Relaxed structures: Sn2GeSSe5

Sheets with different numbers of (001) layers were taken from layered Sn2GeSSe5, stacked as in the bulk. Indices refer to the conventional cell of the ordered crystal (Cm). Each sheet stands free in vacuum, and its atoms and in-plane lattice relaxed.

Sn2GeSSe5 (Cm), relaxed in PBE+D3(BJ):
{"group": "Cm", "cell": {"a": 19.395, "b": 3.739, "c": 5.954, "beta": 90.23}, "sites": [["Ge", "2a", 0.3351, 0, 0], ["S", "2a", 0.4374, 0, 0.2446], ["Se", "2a", 0.0533, 0.5, 0.7359], ["Se", "2a", 0.1115, 0, 0.2748], ["Se", "2a", 0.228, 0, 0.7358], ["Se", "2a", 0.2843, 0.5, 0.2552], ["Se", "2a", 0.3851, 0.5, 0.7451], ["Sn", "2a", 0.1683, 0.5, 0.9982], ["Sn", "2a", 0.497, 0.5, 0.0105]]}

A sheet of Sn2GeSSe5 (Cm), 1 layer, relaxed in r2SCAN+D3(BJ):
9
Lattice="9.8188 -0.0064 0 -0.7061 3.6625 0 0 0 16.2132" pbc="T T F"
Se 2.203 0.425 6.548
Se 8.391 1.618 6.49
Se 4.81 2.827 6.582
Sn 0.05 0.01 8.056
Sn 6.28 1.211 8.139
Ge 2.774 2.434 8.083
S 0.814 2.056 9.451
Se 4.069 0.784 9.614
Se 7.061 3.261 9.715

A sheet of Sn2GeSSe5 (Cm), 1 layer, relaxed in PBE+D3(BJ):
9
Lattice="9.8313 -0.0076 0 -0.7074 3.6691 0 0 0 16.2132" pbc="T T F"
Se 2.209 0.426 6.528
Se 8.402 1.62 6.468
Se 4.814 2.831 6.557
Sn 0.05 0.009 8.06
Sn 6.287 1.212 8.138
Ge 2.778 2.438 8.082
S 0.818 2.06 9.473
Se 4.07 0.785 9.634
Se 7.068 3.265 9.739

A sheet of Sn2GeSSe5 (Cm), 2 layers, relaxed in r2SCAN+D3(BJ):
18
Lattice="9.8293 -0.0048 0 -0.7062 3.6633 0 0 0 22.1666" pbc="T T F"
Se 2.213 0.43 6.444
Se 8.434 1.629 6.38
Se 4.825 2.833 6.444
Sn 0.067 0.016 7.963
Sn 6.302 1.218 7.993
Ge 2.795 2.442 7.968
S 0.835 2.064 9.357
Se 4.101 0.793 9.486
Se 7.064 3.264 9.584
Se 2.195 0.42 12.624
Se 8.428 1.622 12.576
Se 4.818 2.826 12.633
Ge 2.777 2.432 14.147
Sn 0.059 0.008 14.154
Sn 6.292 1.21 14.19
S 0.829 2.057 15.542
Se 4.084 0.784 15.669
Se 7.058 3.257 15.78

A sheet of Sn2GeSSe5 (Cm), 2 layers, relaxed in PBE+D3(BJ):
18
Lattice="9.8546 -0.0061 0 -0.7085 3.6752 0 0 0 22.1666" pbc="T T F"
Se 2.203 0.425 6.549
Se 8.451 1.63 6.486
Se 4.819 2.836 6.529
Sn 0.054 0.011 8.101
Sn 6.304 1.216 8.098
Ge 2.79 2.444 8.084
S 0.831 2.067 9.505
Se 4.1 0.791 9.615
Se 7.057 3.267 9.723
Se 8.484 1.635 12.446
Se 2.202 0.424 12.497
Se 4.834 2.837 12.473
Sn 6.323 1.218 14.045
Ge 2.796 2.444 14.025
Sn 0.074 0.014 14.066
S 0.857 2.07 15.462
Se 4.113 0.792 15.557
Se 7.071 3.268 15.676

A sheet of Sn2GeSSe5 (Cm), 3 layers, relaxed in r2SCAN+D3(BJ):
27
Lattice="9.8314 -0.0045 0 -0.7063 3.6636 0 0 0 28.1201" pbc="T T F"
Se 2.2 0.426 6.329
Se 8.422 1.625 6.269
Se 4.815 2.83 6.333
Sn 0.054 0.012 7.85
Sn 6.291 1.214 7.883
Ge 2.783 2.438 7.853
S 0.825 2.06 9.243
Se 4.088 0.789 9.372
Se 7.056 3.261 9.473
Se 2.203 0.425 12.52
Se 8.461 1.631 12.466
Se 4.826 2.83 12.498
Sn 6.309 1.216 14.045
Ge 2.795 2.439 14.033
Sn 0.075 0.014 14.06
S 0.849 2.064 15.447
Se 4.113 0.793 15.543
Se 7.057 3.26 15.649
Se 8.463 1.63 18.64
Se 2.232 0.429 18.692
Se 4.851 2.834 18.7
Sn 0.093 0.017 20.218
Ge 2.813 2.441 20.216
Sn 6.328 1.219 20.255
S 0.863 2.065 21.607
Se 4.121 0.793 21.737
Se 7.095 3.266 21.844

A sheet of Sn2GeSSe5 (Cm), 3 layers, relaxed in PBE+D3(BJ):
27
Lattice="9.8533 -0.0059 0 -0.7083 3.675 0 0 0 28.1201" pbc="T T F"
Se 2.205 0.428 6.512
Se 8.449 1.632 6.454
Se 4.825 2.839 6.502
Ge 2.792 2.447 8.048
Sn 0.057 0.014 8.065
Sn 6.307 1.219 8.075
S 0.835 2.069 9.469
Se 4.097 0.792 9.584
Se 7.064 3.27 9.697
Se 2.194 0.423 12.511
Se 8.501 1.639 12.457
Se 4.827 2.836 12.454
Sn 6.322 1.219 14.019
Ge 2.799 2.445 14.028
Sn 0.075 0.014 14.094
Se 4.125 0.795 15.546
S 0.861 2.071 15.487
Se 7.05 3.265 15.666
Se 8.498 1.636 18.423
Se 2.232 0.428 18.482
Se 4.851 2.839 18.464
Sn 0.095 0.016 20.039
Sn 6.342 1.22 20.034
Ge 2.817 2.447 20.017
S 0.872 2.071 21.442
Se 4.135 0.795 21.55
Se 7.096 3.272 21.658
